Relaxed structures: Sb2S3

In a sheet of Sb2S3, every Sb atom was replaced by In or Bi. Each began in the structure of Sb2S3, and the atoms and the in-plane lattice relaxed within its symmetry.

A sheet of In2S3, relaxed in PBEsol (GPAW) (doubtful):
10
Lattice="9.7833 0 0 0 3.7735 0 0 0 18.0334" pbc="T T F"
S 7.817 2.83 6.612
S 4.218 0.943 7.564
In 9.247 0.943 7.716
S 1.232 2.83 7.888
In 5.798 2.83 7.929
In 3.985 0.943 10.105
S 8.551 0.943 10.145
In 0.537 2.83 10.318
S 5.566 2.83 10.469
S 1.967 0.943 11.422

A sheet of In2S3, held on the lattice of Sb2S3, relaxed in PBEsol (GPAW):
10
Lattice="10.7125 0 0 0 3.7999 0 0 0 18.8366" pbc="T T F"
S 8.43 2.85 7.264
S 4.731 0.95 7.94
S 1.011 2.85 8.1
In 9.959 0.95 8.232
In 6.293 2.85 8.357
In 4.419 0.95 10.479
In 0.753 2.85 10.604
S 9.702 0.95 10.737
S 5.982 2.85 10.897
S 2.282 0.95 11.573
